Computed properties of MgSn3Se4 (Cmmm)

MgSn3Se4 was built from CaSn3Se4 (Cmmm) by replacing Ca by Mg.

How was it computed?
Structure relaxed by r2SCAN in our DFT code. Relaxed separately: PBEsol (our DFT code), the machine-learned potential PET-OMat-S and the hybrid CAM-B3LYP (our DFT code).

Computing times, on virtual CPUs of a shared AMD EPYC server
Method | k-points | One run
r2SCAN (our DFT code) | 4×4×7 | 60 s on 1 CPU
r2SCAN (VASP) | 4×4×7 | not given
PBEsol (our DFT code) | 4×4×7 | 39 s on 1 CPU
MS2 (VASP) | 4×4×7 | not given
r2SCAN-L (VASP) | 4×4×7 | not given
CAM-B3LYP (our DFT code) | 2×2×4 | 64 s on 1 CPU
HSE06 (our DFT code) | 2×2×4 | 74 s on 1 CPU
HSE06 (VASP) | 2×2×4 | not given
PET-OMat-S | n/a | under 1 s on 1 CPU
One run is the wall time to compute the 8-atom cell from scratch, at fixed geometry with those k-points, plus any analysis of its bands, orbitals and charges, which differs between methods. Semilocal runs correct the energies, forces and stresses of CAM-B3LYP (our DFT code), HSE06 (our DFT code) and HSE06 (VASP) for a coarse k-mesh, and a single run's time leaves them out.

CAM-B3LYP is a long-range-corrected hybrid that was made for molecules, and leaves out a solid's screening.

Where are the atoms?
The crystal is orthorhombic (Cmmm). Its primitive cell in JSON:
{"lattice_angstrom": [[4.1893, -5.9039, 0.0], [4.1893, 5.9039, 0.0], [0.0, 0.0, 4.1692]], "species": ["Mg", "Se", "Se", "Se", "Se", "Sn", "Sn", "Sn"], "fractional": [[0.0, 0.0, 0.0], [0.2314, 0.2314, 0.5], [0.7686, 0.7686, 0.5], [0.7594, 0.2406, 0.0], [0.2406, 0.7594, 0.0], [0.5, 0.5, 0.0], [0.0, 0.5, 0.5], [0.5, 0.0, 0.5]]}

Mg has 6 Se at 2.84 to 2.85 Å; Sn has 6 Se at 2.96 to 3.07 Å.

What is known of its stability?
At 0 K, r2SCAN finds no imaginary vibration at the zone centre.

What does the calculation predict?
Property | r2SCAN | PBEsol | PET-OMat-S | CAM-B3LYP
Formation energy (eV/atom) | −0.627 | −0.612 | −0.598 | n/a
Volume per atom (Å³) | 25.78 | 25.04 | 26.34 | 26.85
Bulk modulus (GPa) | n/a | 58 | 49 | n/a
Shear modulus (GPa) | n/a | 29 | 24 | n/a
Debye temperature from elasticity (K) | n/a | 254 | 233 | n/a
Highest TO phonon at Γ (cm⁻¹) | 192 | 191 | 182 | n/a

It has no band gap in r2SCAN. It has none in HSE06 either.